Relaxed structures: PdCu2O4

In PdCu2O4, one O atom in 16 was replaced by N or P. All runs used one cell of 28 atoms, in which the atoms and the lattice relaxed.

N substituting for O in PdCu2O4 (C2/c), 1 in 16, relaxed in PBEsol:
28
Lattice="2.6762 -2.619 -4.9917 -2.6592 2.7065 -5.0289 5.3453 5.3353 -0.0552" pbc="T T T"
O 1.14 1.056 -7.813
O 4.245 4.366 -7.829
O 3.71 1.618 -7.279
O 1.634 3.815 -7.314
Cu 4.028 5.387 -6.3
Cu 1.373 0.062 -6.208
O 1.023 1.633 -5.281
O 6.361 1.628 -5.312
O -1.002 3.833 -5.336
O 4.354 3.824 -5.341
Pd 2.656 -2.557 -4.989
Pd 2.686 2.733 -5.035
O 3.79 1.096 -4.78
O 1.577 4.368 -4.786
O 3.792 6.405 -4.779
N 1.623 -0.962 -4.639
Cu -0.006 1.366 -3.751
Cu 5.344 1.373 -3.787
Cu 0.014 4.032 -3.809
Cu 5.353 4.03 -3.799
O 1.566 1.645 -2.811
O 3.767 3.7 -2.816
Pd 2.646 -0.021 -2.598
Pd 2.671 5.343 -2.554
O 6.36 4.231 -2.252
O -1.012 1.099 -2.194
Cu 1.35 2.678 -1.299
Cu 4.001 2.675 -1.295

P substituting for O in PdCu2O4 (C2/c), 1 in 16, relaxed in PBEsol:
28
Lattice="2.7537 -2.6712 -5.1235 -2.6294 2.7158 -5.0812 5.3632 5.3665 -0.0896" pbc="T T T"
O 1.246 1.107 -8.023
O 4.335 4.368 -7.905
Pd 5.393 2.716 -7.708
O 3.756 1.627 -7.51
O 1.735 3.868 -7.506
Cu 1.452 0.129 -6.415
Cu 4.096 5.348 -6.332
O 6.495 1.531 -5.496
O -0.923 3.851 -5.548
O 4.401 3.793 -5.364
O 1.066 1.596 -5.348
Pd 2.734 2.694 -5.13
O 3.905 1.079 -4.978
O 1.614 4.319 -4.908
O 3.835 6.416 -4.793
P 1.871 -0.983 -4.536
Cu 5.463 1.373 -3.926
Cu 0.018 4.044 -3.943
Cu 0.024 1.351 -3.761
Cu 5.267 4.01 -3.751
O 1.614 1.7 -2.89
O 3.665 3.715 -2.809
Pd 2.723 0.017 -2.643
O 6.419 4.212 -2.268
O -0.976 1.098 -2.102
Cu 1.369 2.743 -1.396
Cu 3.996 2.643 -1.35
Pd 5.419 5.315 -0.541
